Relaxed structures: WSiC2

One point defect at a time was put into WSiC2: Si vacancy; W-on-Si antisite; Si interstitial. The perfect cell has 32 atoms. Its lattice was held, and the atoms relaxed.

WSiC2 (P63mc), relaxed in PBEsol (VASP):
{"group": "P6_3mc", "cell": {"a": 3.084, "c": 11.218}, "sites": [["C", "2a", 0, 0, 0.0089], ["C", "2b", "1/3", "2/3", 0.7337], ["Si", "2b", "1/3", "2/3", 0.56], ["W", "2a", 0, 0, 0.3214]]}

A neutral Si vacancy in WSiC2 (P63mc), 32-atom cell, relaxed in PBEsol (VASP):
{"group": "P3m1", "cell": {"a": 6.168, "c": 11.218}, "sites": [["C", "1a", 0, 0, 0.7312], ["C", "1b", "1/3", "2/3", 0.2616], ["C", "1c", "2/3", "1/3", 0.489], ["C", "1c", "2/3", "1/3", 0.9971], ["C", "3d", 0.1669, 0.3337, 0.4876], ["C", "3d", 0.182, 0.3639, 0.0059], ["C", "3d", 0.339, 0.1695, 0.2643], ["C", "3d", 0.5036, 0.0072, 0.7712], ["Si", "1b", "1/3", "2/3", 0.4352], ["Si", "3d", 0.3349, 0.1674, 0.439], ["Si", "3d", 0.503, 0.006, 0.9423], ["W", "1c", "2/3", "1/3", 0.1832], ["W", "1c", "2/3", "1/3", 0.6796], ["W", "3d", 0.1648, 0.3296, 0.1769], ["W", "3d", 0.1753, 0.3506, 0.6766]]}

A neutral W-on-Si antisite in WSiC2 (P63mc), 32-atom cell, relaxed in PBEsol (VASP):
{"group": "P3m1", "cell": {"a": 6.168, "c": 11.218}, "sites": [["C", "1a", 0, 0, 0.7785], ["C", "1b", "1/3", "2/3", 0.2626], ["C", "1c", "2/3", "1/3", 0.4957], ["C", "1c", "2/3", "1/3", 0.9846], ["C", "3d", 0.0086, 0.5043, 0.7609], ["C", "3d", 0.1678, 0.3356, 0.492], ["C", "3d", 0.1817, 0.3634, 0.99], ["C", "3d", 0.3411, 0.1705, 0.2706], ["Si", "1b", "1/3", "2/3", 0.4343], ["Si", "3d", 0.3337, 0.1668, 0.441], ["Si", "3d", 0.5011, 0.0023, 0.9322], ["W", "1a", 0, 0, 0.9694], ["W", "1c", "2/3", "1/3", 0.1776], ["W", "1c", "2/3", "1/3", 0.6797], ["W", "3d", 0.1594, 0.3189, 0.6789], ["W", "3d", 0.1606, 0.3212, 0.1763]]}

A neutral Si interstitial in WSiC2 (P63mc), 32-atom cell, relaxed in PBEsol (VASP):
33
Lattice="6.1681 0 0 -3.084 5.3417 0 0 0 11.2176" pbc="T T T"
W 1.542 2.656 1.943
W 0.172 5.236 1.874
W 2.912 5.236 1.874
W 4.626 2.433 1.957
C -1.542 4.326 2.709
C 0.08 1.651 3.131
C 3.004 1.651 3.131
C 1.542 4.293 3.089
Si 1.542 0.573 3.591
Si 1.542 4.415 4.927
Si -0.027 1.826 5.031
Si 3.111 1.826 5.031
C 3.152 0.026 5.573
C 6.1 0.026 5.573
C 4.626 2.641 5.604
C 1.542 2.674 5.6
Si -1.542 4.442 5.687
W -1.542 2.731 7.716
W 1.542 2.685 7.687
W -3.036 5.315 7.667
W -0.048 5.315 7.667
C 1.542 0.94 8.646
C 4.626 0.881 8.601
C 0.04 3.547 8.672
C 3.044 3.547 8.672
Si 1.542 0.841 10.531
Si 4.626 0.829 10.524
Si 0.008 3.478 10.595
Si 3.076 3.478 10.595
C -0.008 5.275 11.038
C 3.092 5.275 11.038
C 1.542 2.595 11.09
C 4.626 2.601 11.093
